AgAuCu2Al8 (C222)

AgAuCu2Al8 was derived from AuCuAl4 (Cmme; itself made from Al2Cu by substitution) by replacing 50% of the Au by Ag in an ordered pattern.

PBEsol: plane-wave DFT (GPAW), gave the structure
PET-MAD-S 1.6: machine-learned potential, relaxed for itself
r2SCAN: meta-GGA DFT (our DFT code), relaxed for itself
PBE: plane-wave DFT (our DFT code), relaxed for itself

Computing times, on virtual CPUs of a shared Intel Xeon (Granite Rapids) server
Method | k-points | One run
PBEsol (GPAW) | 8×8×4 | not given
PBE (our DFT code) | 8×8×4 | 87 s on 1 CPU
r2SCAN (our DFT code) | 8×8×4 | 3.3 min on 2 CPUs
PET-MAD-S 1.6 | n/a | under 1 s on 1 CPU
One run is the wall time to compute the 12-atom cell from scratch, at fixed geometry with those k-points, plus any analysis of its bands, orbitals and charges, which differs between methods.

The density of states is a broadened average over interpolated bands, and can be 20% or more from the value at the Fermi level itself.

Formation energy (eV/atom): PBEsol gives −0.133, PET-MAD-S 1.6 gives −0.087, r2SCAN gives −0.087, PBE gives −0.115
Volume per atom (Å³): PBEsol gives 16.00, PET-MAD-S 1.6 gives 15.93, r2SCAN gives 15.93, PBE gives 16.44
Density of states within 0.4 eV of E_F (states/eV per atom): PBEsol gives 0.34, r2SCAN gives 0.31, PBE gives 0.34

It has no band gap in PBEsol.

At 0 K, PET-MAD-S 1.6 finds a vibration that is very soft or unstable.

The crystal is orthorhombic (C222). Its primitive cell in POSCAR format:
AgAuCu2Al8
1.0
2.5659 -4.3003 0
2.5659 4.3003 0
0 0 8.7011
Al Cu Ag Au
8 2 1 1
Direct
0.25 0.75 0.0773
0.4052 0.5914 0.7644
0.5914 0.4052 0.2356
0.75 0.25 0.9227
0.75 0.25 0.616
0.9086 0.0948 0.2356
0.0948 0.9086 0.7644
0.25 0.75 0.384
0.25 0.25 0
0.75 0.75 0
0.75 0.75 0.5
0.25 0.25 0.5